Tetragonal CdLaZnIn2 from first principles

This crystal was modelled from MgLaZnIn2 (I-4m2) by replacing Mg by Cd.

Method
The geometry is from r2SCAN (our DFT code, 500 eV cutoff) under symmetry constraints. Values from PBEsol (our DFT code) follow a separate relaxation.

Computing times, on virtual CPUs of a shared AMD EPYC server
Method | k-points | One run
r2SCAN (our DFT code) | 9×9×9 | 67 s on 1 CPU
PBEsol (our DFT code) | 9×9×9 | 42 s on 1 CPU
r2SCAN+SOC (our DFT code) | 9×9×9 | 2 min on 1 CPU
OFR2 (VASP) | 9×9×9 | not given
HSE06 (our DFT code) | 7×7×7 | 58 s on 4 CPUs
HISS+SOC (our DFT code) | 7×7×7 | 2.5 min on 16 CPUs
One run is the wall time to compute the 5-atom cell from scratch, at fixed geometry with those k-points, plus any analysis of its bands, orbitals and charges, which differs between methods.

The plasma energy is the unscreened one, from the bands' slopes on the Fermi surface, which was sampled on a fine grid of its own, and not on the k-mesh. It is not the plasmon's energy, which is shifted by transitions between bands. Among metals that have been measured, Drude fits to optical data mostly come within 10% of such values for simple and noble metals. They are up to about 40% lower for transition metals and their compounds, and lower still for strongly correlated ones. The mean over directions is a root mean square. The product ρλ of resistivity and mean free path follows from the Fermi surface alone, which was sampled on a fine grid of its own, and not on the k-mesh. It assumes one mean free path λ for all electrons, and gives neither ρ nor λ by itself. The smaller it is, the less resistivity a thin film's or wire's surfaces add. As a guide to real films it is rough: among metals that have been measured, fits to resistivity against thickness match it for some, and are larger for most, at times tenfold. The mean over directions is a harmonic one.

Properties
Formation energy (eV/atom): r2SCAN gives −0.423, PBEsol gives −0.339
Volume per atom (Å³): r2SCAN gives 24.74, PBEsol gives 23.92
Drude plasma energy (mean over directions), in eV: r2SCAN gives 4.23, PBEsol gives 4.16
Resistivity times mean free path, ρλ (mean over directions), in 10⁻¹⁶ Ω m²: r2SCAN gives 22.9, PBEsol gives 22.0

It has no band gap in r2SCAN, and the states at the Fermi level are mainly In p and La d. It has none in HSE06 or HISS+SOC either.

Stability
At 0 K, the machine-learned potential PET-MAD-S 1.6 finds no imaginary vibration in a supercell of 40 atoms.

Structure
The crystal is tetragonal, I-4m2 (No. 119), with a = 4.567 Å, c = 11.866 Å. Its sites are Cd 2c (0, 1/2, 1/4); Zn 2d (1/2, 0, 1/4); In 4e (0, 0, 0.3837); La 2a (0, 0, 0).